Crystal record: YAlB2N4 (P-6m2)

YAlB2N4 was modelled from GaAlB2N4 (P-6m2; itself made from BN by substitution) by replacing Ga by Y.

How was it computed?
rev-vdW-DF2: plane-wave DFT (VASP), gave the structure

Computing times, on virtual CPUs of a shared server
Method | k-points | One run
rev-vdW-DF2 (VASP) | 14×14×3 | 92 s on 1 CPU
One run is the wall time to compute the 8-atom cell from scratch, at fixed geometry with those k-points, plus any analysis of its bands, orbitals and charges, which differs between methods.

The cell's proportions changed by 30% as it relaxed. A machine-learned potential finds that this structure, once disturbed, distorts and gains at least 1497 meV per atom. The density of states is a broadened average over interpolated bands, and can be 20% or more from the value at the Fermi level itself.

Where are the atoms?
data_YAlB2N4
_symmetry_space_group_name_H-M 'P-6m2'
_symmetry_Int_Tables_number 187
_cell_length_a 3.18
_cell_length_b 3.18
_cell_length_c 10.664
_cell_angle_alpha 90
_cell_angle_beta 90
_cell_angle_gamma 120
loop_
_atom_site_label
_atom_site_fract_x
_atom_site_fract_y
_atom_site_fract_z
B1 0.6667 0.3333 0.2466
N1 0 0 0.2476
N2 0.3333 0.6667 0
N3 0.3333 0.6667 0.5
Al1 0 0 0.5
Y1 0 0 0

What does the calculation predict?
Formation energy (eV/atom): rev-vdW-DF2 gives 0.338
Volume per atom (Å³): rev-vdW-DF2 gives 11.67
Density of states at E_F (states/eV per atom): rev-vdW-DF2 gives 0.25

It has no band gap in rev-vdW-DF2, and the states at the Fermi level are mainly N p, Y p and B p.

What is known of its stability?
In rev-vdW-DF2 it is unstable against its elements.